Relaxed structures: InAl5As4Sb2

In InAl5As4Sb2, every Sb atom was replaced by P or Bi. Each began in the structure of InAl5As4Sb2, and the atoms and the lattice relaxed within its symmetry.

InAl5As4Sb2 (P3m1), relaxed in r2SCAN (VASP):
{"group": "P3m1", "cell": {"a": 4.159, "c": 20.688}, "sites": [["Al", "1a", 0, 0, 0.1701], ["Al", "1a", 0, 0, 0.4832], ["Al", "1c", "2/3", "1/3", 0.0133], ["Al", "1c", "2/3", "1/3", 0.3268], ["Al", "1c", "2/3", "1/3", 0.6611], ["As", "1a", 0, 0, 0.2897], ["As", "1a", 0, 0, 0.977], ["As", "1c", "2/3", "1/3", 0.133], ["As", "1c", "2/3", "1/3", 0.4465], ["In", "1a", 0, 0, 0.8498], ["Sb", "1a", 0, 0, 0.6125], ["Sb", "1c", "2/3", "1/3", 0.789]]}

InAl5As4Sb2 (P3m1), relaxed in PBEsol (VASP):
{"group": "P3m1", "cell": {"a": 4.156, "c": 20.644}, "sites": [["Al", "1a", 0, 0, 0.17], ["Al", "1a", 0, 0, 0.4828], ["Al", "1c", "2/3", "1/3", 0.0133], ["Al", "1c", "2/3", "1/3", 0.3265], ["Al", "1c", "2/3", "1/3", 0.661], ["As", "1a", 0, 0, 0.2899], ["As", "1a", 0, 0, 0.9771], ["As", "1c", "2/3", "1/3", 0.1332], ["As", "1c", "2/3", "1/3", 0.4466], ["In", "1a", 0, 0, 0.8502], ["Sb", "1a", 0, 0, 0.6122], ["Sb", "1c", "2/3", "1/3", 0.7892]]}

InAl5As4Sb2 (P3m1), relaxed in SOGGA (VASP):
{"group": "P3m1", "cell": {"a": 4.143, "c": 20.582}, "sites": [["Al", "1a", 0, 0, 0.1699], ["Al", "1a", 0, 0, 0.4824], ["Al", "1c", "2/3", "1/3", 0.0134], ["Al", "1c", "2/3", "1/3", 0.3264], ["Al", "1c", "2/3", "1/3", 0.661], ["As", "1a", 0, 0, 0.2899], ["As", "1a", 0, 0, 0.9774], ["As", "1c", "2/3", "1/3", 0.1333], ["As", "1c", "2/3", "1/3", 0.4465], ["In", "1a", 0, 0, 0.8506], ["Sb", "1a", 0, 0, 0.6119], ["Sb", "1c", "2/3", "1/3", 0.7892]]}

InAl5As4Sb2 (P3m1), relaxed in PBE0 (VASP):
{"group": "P3m1", "cell": {"a": 4.151, "c": 20.653}, "sites": [["Al", "1a", 0, 0, 0.1701], ["Al", "1a", 0, 0, 0.4836], ["Al", "1c", "2/3", "1/3", 0.013], ["Al", "1c", "2/3", "1/3", 0.3271], ["Al", "1c", "2/3", "1/3", 0.6613], ["As", "1a", 0, 0, 0.2898], ["As", "1a", 0, 0, 0.9765], ["As", "1c", "2/3", "1/3", 0.1328], ["As", "1c", "2/3", "1/3", 0.4468], ["In", "1a", 0, 0, 0.8493], ["Sb", "1a", 0, 0, 0.6128], ["Sb", "1c", "2/3", "1/3", 0.7891]]}

InAl5As4P2 (P3m1), relaxed in r2SCAN (VASP):
{"group": "P3m1", "cell": {"a": 4.006, "c": 19.777}, "sites": [["Al", "1a", 0, 0, 0.17], ["Al", "1a", 0, 0, 0.5032], ["Al", "1c", "2/3", "1/3", 0.0034], ["Al", "1c", "2/3", "1/3", 0.3365], ["Al", "1c", "2/3", "1/3", 0.6606], ["As", "1a", 0, 0, 0.2946], ["As", "1a", 0, 0, 0.9621], ["As", "1c", "2/3", "1/3", 0.1281], ["As", "1c", "2/3", "1/3", 0.461], ["In", "1a", 0, 0, 0.8287], ["P", "1a", 0, 0, 0.6236], ["P", "1c", "2/3", "1/3", 0.7802]]}

InAl5As4P2 (P3m1), relaxed in PBEsol (VASP):
{"group": "P3m1", "cell": {"a": 4.006, "c": 19.755}, "sites": [["Al", "1a", 0, 0, 0.1698], ["Al", "1a", 0, 0, 0.5037], ["Al", "1c", "2/3", "1/3", 0.0029], ["Al", "1c", "2/3", "1/3", 0.3366], ["Al", "1c", "2/3", "1/3", 0.6606], ["As", "1a", 0, 0, 0.2947], ["As", "1a", 0, 0, 0.9615], ["As", "1c", "2/3", "1/3", 0.1278], ["As", "1c", "2/3", "1/3", 0.4614], ["In", "1a", 0, 0, 0.8284], ["P", "1a", 0, 0, 0.6241], ["P", "1c", "2/3", "1/3", 0.7805]]}

InAl5As4P2 (P3m1), relaxed in PBE0 (VASP):
{"group": "P3m1", "cell": {"a": 4.002, "c": 19.754}, "sites": [["Al", "1a", 0, 0, 0.1699], ["Al", "1a", 0, 0, 0.5034], ["Al", "1c", "2/3", "1/3", 0.0033], ["Al", "1c", "2/3", "1/3", 0.3365], ["Al", "1c", "2/3", "1/3", 0.6606], ["As", "1a", 0, 0, 0.2946], ["As", "1a", 0, 0, 0.9618], ["As", "1c", "2/3", "1/3", 0.128], ["As", "1c", "2/3", "1/3", 0.4611], ["In", "1a", 0, 0, 0.8285], ["P", "1a", 0, 0, 0.6237], ["P", "1c", "2/3", "1/3", 0.7804]]}

InAl5As4Bi2 (P3m1), unstable to distortion according to a learned potential, relaxed in PBEsol (VASP):
{"group": "P3m1", "cell": {"a": 4.175, "c": 21.008}, "sites": [["Al", "1a", 0, 0, 0.1708], ["Al", "1a", 0, 0, 0.4766], ["Al", "1c", "2/3", "1/3", 0.0175], ["Al", "1c", "2/3", "1/3", 0.3241], ["Al", "1c", "2/3", "1/3", 0.6598], ["As", "1a", 0, 0, 0.2887], ["As", "1a", 0, 0, 0.9823], ["As", "1c", "2/3", "1/3", 0.1351], ["As", "1c", "2/3", "1/3", 0.4424], ["Bi", "1a", 0, 0, 0.6075], ["Bi", "1c", "2/3", "1/3", 0.7898], ["In", "1a", 0, 0, 0.8576]]}

InAl5As4Bi2 (P3m1), unstable to distortion according to a learned potential, relaxed in SOGGA (VASP):
{"group": "P3m1", "cell": {"a": 4.161, "c": 20.937}, "sites": [["Al", "1a", 0, 0, 0.1708], ["Al", "1a", 0, 0, 0.4762], ["Al", "1c", "2/3", "1/3", 0.0176], ["Al", "1c", "2/3", "1/3", 0.3238], ["Al", "1c", "2/3", "1/3", 0.66], ["As", "1a", 0, 0, 0.2888], ["As", "1a", 0, 0, 0.9825], ["As", "1c", "2/3", "1/3", 0.1353], ["As", "1c", "2/3", "1/3", 0.4423], ["Bi", "1a", 0, 0, 0.6072], ["Bi", "1c", "2/3", "1/3", 0.7898], ["In", "1a", 0, 0, 0.8579]]}

InAl5As4Bi2 (P3m1), held on the lattice of InAl5As4Sb2, relaxed in r2SCAN (VASP):
{"group": "P3m1", "cell": {"a": 4.159, "c": 20.685}, "sites": [["Al", "1a", 0, 0, 0.1705], ["Al", "1a", 0, 0, 0.4772], ["Al", "1c", "2/3", "1/3", 0.0167], ["Al", "1c", "2/3", "1/3", 0.3242], ["Al", "1c", "2/3", "1/3", 0.66], ["As", "1a", 0, 0, 0.289], ["As", "1a", 0, 0, 0.9819], ["As", "1c", "2/3", "1/3", 0.135], ["As", "1c", "2/3", "1/3", 0.4431], ["Bi", "1a", 0, 0, 0.6084], ["Bi", "1c", "2/3", "1/3", 0.7897], ["In", "1a", 0, 0, 0.8562]]}

InAl5As4Bi2 (P3m1), held on the lattice of InAl5As4Sb2, relaxed in PBEsol (VASP):
{"group": "P3m1", "cell": {"a": 4.157, "c": 20.637}, "sites": [["Al", "1a", 0, 0, 0.1705], ["Al", "1a", 0, 0, 0.4758], ["Al", "1c", "2/3", "1/3", 0.0172], ["Al", "1c", "2/3", "1/3", 0.3236], ["Al", "1c", "2/3", "1/3", 0.6595], ["As", "1a", 0, 0, 0.2893], ["As", "1a", 0, 0, 0.9829], ["As", "1c", "2/3", "1/3", 0.1357], ["As", "1c", "2/3", "1/3", 0.4428], ["Bi", "1a", 0, 0, 0.6074], ["Bi", "1c", "2/3", "1/3", 0.7898], ["In", "1a", 0, 0, 0.8575]]}
